Computed properties of MoCu4Al (Cmmm)

MoCu4Al was modelled from TiCu4Al (Cmmm) by replacing Ti by Mo.

Structure relaxed by r2SCAN in our DFT code. Relaxed separately: PBEsol (our DFT code).

Computing times, on virtual CPUs of a shared AMD EPYC server
Method | k-points | One run
r2SCAN (our DFT code) | 10×10×9 | 65 s on 1 CPU
PBEsol (our DFT code) | 10×10×9 | 38 s on 1 CPU
MS-PBEl (VASP) | 10×10×9 | not given
HSE06 (our DFT code) | 8×8×7 | 45 s on 4 CPUs
HISS+SOC (our DFT code) | 8×8×7 | 2.1 min on 16 CPUs
PBEsol+DMFT (w2dynamics) | 10×10×10 | not given
One run is the wall time to compute the 6-atom cell from scratch, at fixed geometry with those k-points, plus any analysis of its bands, orbitals and charges, which differs between methods. DMFT's k-points and times are for primitive cells, which can have fewer atoms, and one run covers its bands and all the iterations of its loop.

The cell's proportions changed by 58% as it relaxed. The plasma energy is the unscreened one, from the bands' slopes on the Fermi surface, which was sampled on a fine grid of its own, and not on the k-mesh. It is not the plasmon's energy, which is shifted by transitions between bands. Among metals that have been measured, Drude fits to optical data mostly come within 10% of such values for simple and noble metals. They are up to about 40% lower for transition metals and their compounds, and lower still for strongly correlated ones. The mean over directions is a root mean square. The resistivity is only the part that phonons cause in a perfect, ordered crystal, by the Boltzmann equation with harmonic phonons and no thermal expansion. In tests, half of 74 compounds measured 1.1 to 2 times r2SCAN's value, or 1.2 to 2.1 times PBEsol's, in part from their defects. A quarter measured more, carbides often several times as much, and a few about a third less than was computed. The mean over directions is the inverse of the mean conductivity, and is near a polycrystal's value.

The crystal is orthorhombic (Cmmm). Its primitive cell in JSON:
{"lattice_angstrom": [[1.8507, -5.5468, 0.0], [1.8507, 5.5468, 0.0], [0.0, 0.0, 3.7147]], "species": ["Al", "Mo", "Cu", "Cu", "Cu", "Cu"], "fractional": [[0.5, 0.5, 0.5], [0.0, 0.0, 0.0], [0.675, 0.325, 0.0], [0.325, 0.675, 0.0], [0.8288, 0.1712, 0.5], [0.1712, 0.8288, 0.5]]}

Property | Method and value
Formation energy (eV/atom) | r2SCAN gives 0.035, PBEsol gives 0.035
Volume per atom (Å³) | r2SCAN gives 12.71, PBEsol gives 12.56
Resistivity from phonons at 300 K (mean over directions), in μΩ cm | r2SCAN gives 27.6, PBEsol gives 25.2
Drude plasma energy (mean over directions), in eV | r2SCAN gives 4.21, PBEsol gives 4.19

It has no band gap in r2SCAN, and the states at the Fermi level are mainly Mo d and Cu d. It has none in HSE06 or HISS+SOC either. Dynamical mean-field theory (PBEsol+DMFT in w2dynamics; U = 3.2 eV and J = 0.53 eV on Mo d) describes the paramagnet at 600 K. Such results depend on U and J. The paramagnet is a Fermi liquid. It has a mass enhancement of 1.1 and no large unscreened d moment.

At 0 K, r2SCAN finds no imaginary vibration in a supercell of 384 atoms. In r2SCAN it is unstable against its elements.